Computed properties of BaMg2InGa (I4mm)

The starting structure is a calculated one from the Open Quantum Materials Database.

How was it computed?
The geometry is from r2SCAN (our DFT code, 500 eV cutoff) under symmetry constraints. Values from PBEsol (our DFT code) follow a separate relaxation.

Computing times, on virtual CPUs of a shared Intel Xeon server
Method | k-points | One run
r2SCAN (our DFT code) | 8×8×8 | 2.1 min on 1 CPU
PBEsol (our DFT code) | 8×8×8 | 66 s on 1 CPU
r2SCAN+D3(BJ)-ATM (our DFT code) | 8×8×8 | 60 s on 1 CPU
OFR2 (VASP) | 8×8×8 | not given
HSE06 (our DFT code) | 7×7×7 | 1.9 min on 4 CPUs
One run is the wall time to compute the 5-atom cell from scratch, at fixed geometry with those k-points, plus any analysis of its bands, orbitals and charges, which differs between methods.

The plasma energy is the unscreened one, from the bands' slopes on the Fermi surface, which was sampled on a fine grid of its own, and not on the k-mesh. It is not the plasmon's energy, which is shifted by transitions between bands. Among metals that have been measured, Drude fits to optical data mostly come within 10% of such values for simple and noble metals. They are up to about 40% lower for transition metals and their compounds, and lower still for strongly correlated ones. The mean over directions is a root mean square. The resistivity is only the part that phonons cause in a perfect, ordered crystal, by the Boltzmann equation with harmonic phonons and no thermal expansion. In tests, half of 74 compounds measured 1.1 to 2 times r2SCAN's value, or 1.2 to 2.1 times PBEsol's, in part from their defects. A quarter measured more, carbides often several times as much, and a few about a third less than was computed. The mean over directions is the inverse of the mean conductivity, and is near a polycrystal's value.

Where are the atoms?
The crystal is tetragonal (I4mm). Its primitive cell in POSCAR format:
BaMg2InGa
1.0
-4.7939 0 0
0 4.7939 0
2.3969 -2.3969 -6.0545
Mg Ga In Ba
2 1 1 1
Direct
0.7607 0.2607 0.5215
0.2607 0.7607 0.5215
0.3862 0.3862 0.7723
0.6129 0.6129 0.2259
0.9998 0.9998 0.9996

What is known of its stability?
At 0 K, r2SCAN finds no imaginary vibration in a supercell of 135 atoms.

What does the calculation predict?
Property | r2SCAN | PBEsol
Formation energy (eV/atom) | −0.399 | −0.344
Volume per atom (Å³) | 27.83 | 27.00
Resistivity from phonons at 300 K (mean over directions), in μΩ cm | 18.2 | 18.9
Drude plasma energy (mean over directions), in eV | 4.55 | 4.50

It has no band gap in r2SCAN, and the states at the Fermi level are mainly In p and Ga p. It has none in HSE06 either. Local-orbital rev-vdW-DF2 in the program CP2K has no result, as it failed a test of convergence.